Relaxed structures: Bi3SbSeTe5

Films of Bi3SbSeTe5 with (010) faces were cut to different thicknesses. Each has the bulk's composition, and bare surfaces. Indices refer to the conventional cell of the ordered crystal (Cm). The in-plane lattice was held at the bulk's, and all atoms relaxed.

Bi3SbSeTe5 (Cm), relaxed in LDA (GPAW):
{"group": "Cm", "cell": {"a": 19.741, "b": 4.277, "c": 7.416, "beta": 97.19}, "sites": [["Bi", "2a", 0.1019, 0.5, 0.1946], ["Bi", "2a", 0.1044, 0, 0.7078], ["Bi", "2a", 0.3982, 0.5, 0.2986], ["Sb", "2a", 0.399, 0, 0.8007], ["Se", "2a", 0.1806, 0.5, 0.8952], ["Te", "2a", 0.0025, 0.5, 0.503], ["Te", "2a", 0.1913, 0, 0.3957], ["Te", "2a", 0.3107, 0, 0.0923], ["Te", "2a", 0.3127, 0.5, 0.6149], ["Te", "2a", 0.4987, 0.5, 0.9971]]}

The (010) surface of Bi3SbSeTe5 (Cm), 4.3 Å film, relaxed in LDA (GPAW):
20
Lattice="7.415 0.0004 0 -2.4754 19.5863 0 0 0 15.1589" pbc="T T F"
Te 0.952 13.263 5.505
Bi 3.297 11.537 5.769
Te 6.146 9.626 5.895
Bi 1.692 7.924 6.206
Te 3.997 6.137 6.482
Te 3.691 0.202 7.126
Se 4.662 13.369 7.097
Te -0.945 16.048 7.152
Sb 4.154 17.707 7.176
Bi -0.477 11.914 7.494
Bi 0.761 2.121 7.665
Te 0.292 6.255 8.007
Sb 5.391 7.914 7.983
Te 2.454 9.995 8.033
Se 5.9 3.576 8.062
Te 2.759 15.931 8.677
Bi 0.455 17.718 8.953
Te 4.909 19.419 9.264
Bi 4.534 1.744 9.39
Te 2.189 3.469 9.654

The (010) surface of Bi3SbSeTe5 (Cm), 6.5 Å film, relaxed in LDA (GPAW):
30
Lattice="7.415 0.0004 0 -2.4754 19.5863 0 0 0 17.3178" pbc="T T F"
Te 4.332 0.096 6.536
Bi 1.266 2.282 6.485
Se 6.357 3.595 6.453
Te 3.735 6.028 6.529
Te -1.217 9.704 6.477
Te 1.153 13.278 6.467
Te -1.77 16.808 6.505
Bi 4.052 11.897 6.68
Bi 1.264 7.566 7.121
Sb 3.051 17.248 7.204
Te 0.399 0.545 8.659
Bi 5.111 2.157 8.659
Te 2.569 3.898 8.659
Te -0.263 5.546 8.659
Sb 5.001 7.547 8.659
Te 2.808 10.105 8.659
Bi -0.032 11.384 8.659
Se 5.123 13.425 8.659
Te 1.601 14.907 8.659
Bi -0.077 17.907 8.659
Sb 3.051 17.248 10.114
Bi 1.264 7.566 10.197
Bi 4.052 11.897 10.638
Te 4.332 0.096 10.782
Bi 1.266 2.282 10.832
Te 3.735 6.028 10.788
Te -1.217 9.704 10.841
Te -1.77 16.808 10.812
Se 6.357 3.595 10.865
Te 1.153 13.278 10.851

The (010) surface of Bi3SbSeTe5 (Cm), 8.6 Å film, relaxed in LDA (GPAW):
40
Lattice="7.415 0.0004 0 -2.4754 19.5863 0 0 0 19.4767" pbc="T T F"
Te 3.826 6.205 6.436
Te 6.119 9.759 6.408
Te 1.156 13.491 6.366
Bi 1.371 7.809 6.606
Te -1.138 16.006 6.568
Te 3.69 0.033 6.662
Se 6.097 3.437 6.693
Bi 3.597 11.866 6.664
Bi 0.992 1.962 6.839
Sb 3.96 17.592 6.886
Sb 5.071 7.83 8.3
Bi -0.173 11.824 8.299
Bi 4.827 2.009 8.549
Te -0.012 6.118 8.494
Te 2.432 9.836 8.468
Se 4.852 13.324 8.525
Bi 0.204 17.587 8.566
Te 2.331 3.707 8.731
Te 2.683 15.917 8.732
Te 4.927 19.556 8.76
Te 3.921 6.124 10.745
Te 6.165 9.763 10.717
Te 1.094 13.5 10.746
Bi 1.442 7.794 10.91
Bi 3.589 11.802 10.927
Te 3.669 0.043 11.009
Se 6.09 3.531 10.951
Te -1.25 15.911 10.983
Bi 1.065 2.031 11.177
Sb 3.833 17.623 11.177
Sb 5.198 7.799 12.591
Bi -0.245 11.755 12.638
Bi 4.835 2.073 12.813
Te 2.452 9.826 12.814
Se 4.859 13.23 12.784
Te 0.1 6.213 12.909
Bi 0.133 17.602 12.871
Te 2.588 15.998 13.041
Te 2.393 3.698 13.11
Te 4.882 19.552 13.069
